Relaxed structures: TaW4GeSi9

Biaxial strain was applied to TaW4GeSi9 in the (001) plane. Positive strain is tensile. The atoms and the rest of the lattice relaxed, so that the only stress is the imposed one.

TaW4GeSi9 (I4mm), -1% biaxial strain in the (001) plane, relaxed in PBE (VASP):
{"group": "I4mm", "cell": {"a": 3.217, "c": 40.093}, "sites": [["Ge", "2a", 0, 0, 0.6677], ["Si", "2a", 0, 0, 0.0668], ["Si", "2a", 0, 0, 0.1321], ["Si", "2a", 0, 0, 0.2676], ["Si", "2a", 0, 0, 0.3331], ["Si", "2a", 0, 0, 0.4651], ["Si", "2a", 0, 0, 0.5337], ["Si", "2a", 0, 0, 0.7347], ["Si", "2a", 0, 0, 0.8663], ["Si", "2a", 0, 0, 0.9319], ["Ta", "2a", 0, 0, 0.9995], ["W", "2a", 0, 0, 0.2023], ["W", "2a", 0, 0, 0.3986], ["W", "2a", 0, 0, 0.6002], ["W", "2a", 0, 0, 0.8004]]}

TaW4GeSi9 (I4mm), -0.5% biaxial strain in the (001) plane, relaxed in PBE (VASP):
{"group": "I4mm", "cell": {"a": 3.233, "c": 40.009}, "sites": [["Ge", "2a", 0, 0, 0.6677], ["Si", "2a", 0, 0, 0.0668], ["Si", "2a", 0, 0, 0.1321], ["Si", "2a", 0, 0, 0.2676], ["Si", "2a", 0, 0, 0.333], ["Si", "2a", 0, 0, 0.4652], ["Si", "2a", 0, 0, 0.5337], ["Si", "2a", 0, 0, 0.7347], ["Si", "2a", 0, 0, 0.8664], ["Si", "2a", 0, 0, 0.9318], ["Ta", "2a", 0, 0, 0.9995], ["W", "2a", 0, 0, 0.2022], ["W", "2a", 0, 0, 0.3986], ["W", "2a", 0, 0, 0.6002], ["W", "2a", 0, 0, 0.8004]]}

TaW4GeSi9 (I4mm), +0.5% biaxial strain in the (001) plane, relaxed in PBE (VASP):
{"group": "I4mm", "cell": {"a": 3.266, "c": 39.853}, "sites": [["Ge", "2a", 0, 0, 0.6678], ["Si", "2a", 0, 0, 0.0669], ["Si", "2a", 0, 0, 0.1321], ["Si", "2a", 0, 0, 0.2677], ["Si", "2a", 0, 0, 0.333], ["Si", "2a", 0, 0, 0.4653], ["Si", "2a", 0, 0, 0.5335], ["Si", "2a", 0, 0, 0.7346], ["Si", "2a", 0, 0, 0.8664], ["Si", "2a", 0, 0, 0.9318], ["Ta", "2a", 0, 0, 0.9995], ["W", "2a", 0, 0, 0.2021], ["W", "2a", 0, 0, 0.3987], ["W", "2a", 0, 0, 0.6002], ["W", "2a", 0, 0, 0.8004]]}

TaW4GeSi9 (I4mm), +1% biaxial strain in the (001) plane, relaxed in PBE (VASP):
{"group": "I4mm", "cell": {"a": 3.282, "c": 39.779}, "sites": [["Ge", "2a", 0, 0, 0.6678], ["Si", "2a", 0, 0, 0.0669], ["Si", "2a", 0, 0, 0.1321], ["Si", "2a", 0, 0, 0.2677], ["Si", "2a", 0, 0, 0.3329], ["Si", "2a", 0, 0, 0.4654], ["Si", "2a", 0, 0, 0.5335], ["Si", "2a", 0, 0, 0.7346], ["Si", "2a", 0, 0, 0.8664], ["Si", "2a", 0, 0, 0.9318], ["Ta", "2a", 0, 0, 0.9995], ["W", "2a", 0, 0, 0.2021], ["W", "2a", 0, 0, 0.3987], ["W", "2a", 0, 0, 0.6002], ["W", "2a", 0, 0, 0.8003]]}

TaW4GeSi9 (I4mm), +1% biaxial strain in the (001) plane, other dimensions held, relaxed in PBE (VASP):
{"group": "I4mm", "cell": {"a": 3.282, "c": 39.929}, "sites": [["Ge", "2a", 0, 0, 0.6678], ["Si", "2a", 0, 0, 0.0669], ["Si", "2a", 0, 0, 0.1321], ["Si", "2a", 0, 0, 0.2677], ["Si", "2a", 0, 0, 0.3329], ["Si", "2a", 0, 0, 0.4654], ["Si", "2a", 0, 0, 0.5335], ["Si", "2a", 0, 0, 0.7346], ["Si", "2a", 0, 0, 0.8664], ["Si", "2a", 0, 0, 0.9317], ["Ta", "2a", 0, 0, 0.9995], ["W", "2a", 0, 0, 0.2022], ["W", "2a", 0, 0, 0.3987], ["W", "2a", 0, 0, 0.6002], ["W", "2a", 0, 0, 0.8004]]}
